Relaxed structures: Rb4AgFeF8

One point defect at a time was put into Rb4AgFeF8: Rb vacancy (site 1 of 2); Ag-on-Rb antisite (site 1 of 2); Ag-on-Rb antisite (site 2 of 2). The perfect cell has 28 atoms. Its lattice was held, and the atoms relaxed.

A neutral Rb vacancy (site 1 of 2) in Rb4AgFeF8 (C2/m), 28-atom cell, spin-polarized, not the ground state, relaxed in PBEsol:
27
Lattice="2.1165 2.2293 -6.8869 8.4659 0 0 -2.1165 -6.5673 -6.8902" pbc="T T T"
F 0.047 -4.296 -11.939
F 4.167 -4.319 -11.819
F 2.309 -1.98 -9.125
F 6.174 -1.967 -9.093
Rb 4.183 -4.165 -8.912
Rb 8.484 -0.15 -8.853
Rb 4.244 -0.028 -8.846
F 6.195 -4.693 -6.981
F 2.205 -4.699 -6.864
Ag 2.112 -2.192 -6.931
Ag 6.362 -2.192 -6.913
F 8.469 -2.056 -6.854
Fe 6.419 2.212 -6.88
F 4.236 -2.236 -6.837
F 2.126 0.323 -6.836
F 8.401 2.133 -6.804
F 6.271 0.315 -6.746
Rb -0.01 -4.271 -5.001
Rb 4.304 -4.338 -4.885
Rb 8.527 -0.06 -4.852
Rb 4.189 -0.095 -4.847
F 6.371 -2.204 -4.692
F 2.104 -2.114 -4.701
F 8.32 -0.148 -1.951
F 4.351 -0.15 -1.9
Fe 0.106 0.004 -0.064
F 2.09 -0.015 -0.048

A neutral Ag-on-Rb antisite (site 1 of 2) in Rb4AgFeF8 (C2/m), 28-atom cell, spin-polarized, not the ground state, relaxed in PBEsol:
28
Lattice="2.1165 2.2293 -6.8869 8.4659 0 0 -2.1165 -6.5673 -6.8902" pbc="T T T"
Fe 0.096 -4.341 -13.735
F 0.03 -4.36 -11.821
F 4.194 -4.394 -11.811
F 2.174 -2.613 -9.435
Ag 0.142 -3.093 -9.284
F 6.54 -2.805 -9.321
Rb 4.244 -4.398 -8.945
Rb 4.194 -0.029 -8.769
Rb 8.452 0.121 -8.726
F 4.203 -2.28 -7.158
F 2.122 -4.702 -6.89
F 6.247 -4.696 -6.866
Ag 2.061 -2.22 -6.93
Ag 6.341 -2.211 -6.875
F 4.209 2.212 -6.868
F 2.147 0.304 -6.8
F 6.233 0.287 -6.819
Fe 6.363 2.202 -6.848
F 8.398 2.174 -6.781
F 8.44 -1.778 -6.714
Rb -0.004 -4.13 -5.113
Rb 4.199 -4.192 -4.982
Rb 4.207 -0.176 -4.802
Rb 8.564 0.042 -4.728
F 2.182 -2.156 -4.5
F 6.22 -2.202 -4.471
F 4.318 -0.139 -1.893
F 8.358 -0.132 -1.877

A neutral Ag-on-Rb antisite (site 2 of 2) in Rb4AgFeF8 (C2/m), 28-atom cell, spin-polarized, not the ground state, relaxed in PBEsol:
28
Lattice="2.1165 2.2293 -6.8869 8.4659 0 0 -2.1165 -6.5673 -6.8902" pbc="T T T"
F -0.097 -4.504 -11.876
F 4.382 -4.356 -11.868
F 2.009 -2.212 -9.459
F 6.479 -2.247 -9.211
Rb 4.252 -4.106 -9.007
Rb -0.013 -4.286 -8.896
Rb 8.415 -0.156 -8.821
Rb 4.268 -0.017 -8.802
F 2.293 -4.689 -7.032
F 4.194 -2.075 -7.038
F 2.108 0.277 -6.978
Fe 2.06 -6.564 -6.895
F 6.239 -4.705 -6.927
Ag 2.066 -2.221 -6.876
Ag 6.371 -2.201 -6.866
F 6.398 0.313 -6.871
Fe 10.521 2.204 -6.901
F 4.279 2.198 -6.845
F 0.012 -2.77 -6.523
Rb 4.232 -4.186 -4.986
Rb 4.194 -0.105 -4.895
Rb 8.462 -0.083 -4.845
Ag -0.019 -3.606 -4.517
F 2.098 -1.986 -4.508
F 6.32 -1.949 -4.529
F 4.156 -0.062 -1.955
F 8.574 0.012 -1.956
F 6.39 -0.082 -0.108
